Relaxed structures: Ti4NiAl11

One point defect at a time was put into Ti4NiAl11: Al vacancy (site 7 of 7); Ti vacancy (site 3 of 4). The perfect cell has 32 atoms. Its lattice was held, and the atoms relaxed.

A neutral Al vacancy (site 7 of 7) in Ti4NiAl11 (P4mm), 32-atom cell, spin-polarized, relaxed in PBE (VASP):
{"group": "I4mm", "cell": {"a": 5.512, "c": 32.64}, "sites": [["Al", "2a", 0, 0, 0.9398], ["Al", "4b", 0, 0.5, 0.1829], ["Al", "4b", 0, 0.5, 0.3141], ["Al", "8c", 0.2463, 0.2463, 0.5031], ["Al", "8c", 0.2476, 0.2476, 0.3776], ["Al", "8c", 0.249, 0.249, 0.1195], ["Al", "8c", 0.25, 0.25, 0.7493], ["Ni", "2a", 0, 0, 0.0602], ["Ni", "2a", 0, 0, 0.5634], ["Ti", "2a", 0, 0, 0.1896], ["Ti", "2a", 0, 0, 0.3096], ["Ti", "2a", 0, 0, 0.6898], ["Ti", "2a", 0, 0, 0.8099], ["Ti", "4b", 0, 0.5, 0.0591], ["Ti", "4b", 0, 0.5, 0.4436]]}

A neutral Ti vacancy (site 3 of 4) in Ti4NiAl11 (P4mm), 32-atom cell, spin-polarized, relaxed in PBE (VASP):
{"group": "I4mm", "cell": {"a": 5.512, "c": 32.64}, "sites": [["Al", "2a", 0, 0, 0.1799], ["Al", "2a", 0, 0, 0.312], ["Al", "2a", 0, 0, 0.6795], ["Al", "2a", 0, 0, 0.8125], ["Al", "4b", 0, 0.5, 0.4426], ["Al", "8c", 0.2422, 0.2422, 0.0094], ["Al", "8c", 0.2493, 0.2493, 0.1161], ["Al", "8c", 0.2498, 0.2498, 0.3778], ["Al", "8c", 0.2498, 0.2498, 0.7471], ["Ni", "4b", 0, 0.5, 0.0638], ["Ti", "2a", 0, 0, 0.4459], ["Ti", "2a", 0, 0, 0.5598], ["Ti", "2a", 0, 0, 0.9461], ["Ti", "4b", 0, 0.5, 0.186], ["Ti", "4b", 0, 0.5, 0.3091]]}
